Relaxed structures: PtMn

In PtMn, every Mn atom was replaced by Fe, Co or Ni. Each began in the structure of PtMn, and the atoms and the lattice relaxed within its symmetry.

PtMn (P4/mmm), spin-polarized, relaxed in OFR2 (VASP) (doubtful: the run may have ended in a false, metastable or unconverged electronic or spin state):
{"group": "P4/mmm", "cell": {"a": 2.783, "c": 3.671}, "sites": [["Mn", "1a", 0, 0, 0], ["Pt", "1d", 0.5, 0.5, 0.5]]}

PtMn (P4/mmm), spin-polarized, relaxed in SCAN (GPAW) (doubtful: the run may have ended in a false, metastable or unconverged electronic or spin state):
{"group": "P4/mmm", "cell": {"a": 2.782, "c": 3.704}, "sites": [["Mn", "1a", 0, 0, 0], ["Pt", "1d", 0.5, 0.5, 0.5]]}

PtFe (P4/mmm), spin-polarized, not the ground state, relaxed in PBEsol (VASP):
{"group": "P4/mmm", "cell": {"a": 2.7, "c": 3.653}, "sites": [["Fe", "1a", 0, 0, 0], ["Pt", "1d", 0.5, 0.5, 0.5]]}

PtFe (P4/mmm), spin-polarized, not the ground state, relaxed in OFR2 (VASP):
{"group": "P4/mmm", "cell": {"a": 2.748, "c": 3.596}, "sites": [["Fe", "1a", 0, 0, 0], ["Pt", "1d", 0.5, 0.5, 0.5]]}

PtFe (P4/mmm), spin-polarized, not the ground state, relaxed in SCAN (GPAW):
{"group": "P4/mmm", "cell": {"a": 2.739, "c": 3.618}, "sites": [["Fe", "1a", 0, 0, 0], ["Pt", "1d", 0.5, 0.5, 0.5]]}

PtCo (P4/mmm), spin-polarized, not the ground state, relaxed in PBEsol (VASP):
{"group": "P4/mmm", "cell": {"a": 2.656, "c": 3.626}, "sites": [["Co", "1a", 0, 0, 0], ["Pt", "1d", 0.5, 0.5, 0.5]]}

PtCo (P4/mmm), spin-polarized, not the ground state, relaxed in LDA (GPAW):
{"group": "P4/mmm", "cell": {"a": 2.633, "c": 3.59}, "sites": [["Co", "1a", 0, 0, 0], ["Pt", "1d", 0.5, 0.5, 0.5]]}

PtCo (P4/mmm), spin-polarized, not the ground state, relaxed in OFR2 (VASP):
{"group": "P4/mmm", "cell": {"a": 2.67, "c": 3.639}, "sites": [["Co", "1a", 0, 0, 0], ["Pt", "1d", 0.5, 0.5, 0.5]]}

PtCo (P4/mmm), spin-polarized, not the ground state, relaxed in SCAN (GPAW):
{"group": "P4/mmm", "cell": {"a": 2.711, "c": 3.636}, "sites": [["Co", "1a", 0, 0, 0], ["Pt", "1d", 0.5, 0.5, 0.5]]}

PtNi (P4/mmm), spin-polarized, relaxed in OFR2 (VASP):
{"group": "P4/mmm", "cell": {"a": 2.693, "c": 3.559}, "sites": [["Ni", "1a", 0, 0, 0], ["Pt", "1d", 0.5, 0.5, 0.5]]}

PtNi (P4/mmm), spin-polarized, relaxed in SCAN (GPAW) (doubtful):
{"group": "P4/mmm", "cell": {"a": 2.681, "c": 3.574}, "sites": [["Ni", "1a", 0, 0, 0], ["Pt", "1d", 0.5, 0.5, 0.5]]}
